Computed properties of ZrGa12 (Fm-3m)

ZrGa12 was derived from ZrB12 (Fm-3m) by replacing B by Ga.

Quantum ESPRESSO relaxed the cell in PBEsol, with PseudoDojo 0.4.1 norm-conserving PBEsol pseudopotentials, cutoffs of 80 Ry for the orbitals and 320 Ry for the density, and Gaussian smearing of 0.1 eV. A copy was also relaxed with the machine-learned potential PET-OMat-S.

Computing times, on virtual CPUs of a shared server
Method | k-points | One run
PBEsol (Quantum ESPRESSO) | 6×6×6 | 4.4 min on 8 CPUs
PET-OMat-S | n/a | under 1 s on 1 CPU
One run is the wall time to compute the 13-atom cell from scratch, at fixed geometry with those k-points, plus any analysis of its bands, orbitals and charges, which differs between methods.

A machine-learned potential finds that this structure, once disturbed, distorts and gains at least 361 meV per atom. The density of states is a broadened average over interpolated bands, and can be 20% or more from the value at the Fermi level itself.

Method | Formation energy (eV/atom) | Volume per atom (Å³) | Density of states within 0.4 eV of E_F (states/eV per atom)
PBEsol | 0.290 | 21.94 | 0.39
PET-OMat-S | 0.293 | 23.43 | n/a

It has no band gap in PBEsol.

At 0 K, PET-OMat-S finds it unstable against strain. In PBEsol it is unstable against its elements.

The crystal is cubic (Fm-3m). Its primitive cell in extended XYZ format, in Å:
13
Lattice="0 5.2243 5.2243 5.2243 0 5.2243 5.2243 5.2243 0" pbc="T T T"
Ga 3.438 5.224 3.438
Ga 7.011 5.224 7.011
Ga 5.224 7.011 7.011
Ga 5.224 3.438 7.011
Ga 7.011 5.224 3.438
Ga 3.438 5.224 7.011
Ga 7.011 7.011 5.224
Ga 7.011 3.438 5.224
Ga 5.224 7.011 3.438
Ga 3.438 3.438 5.224
Ga 3.438 7.011 5.224
Ga 5.224 3.438 3.438
Zr 0 0 0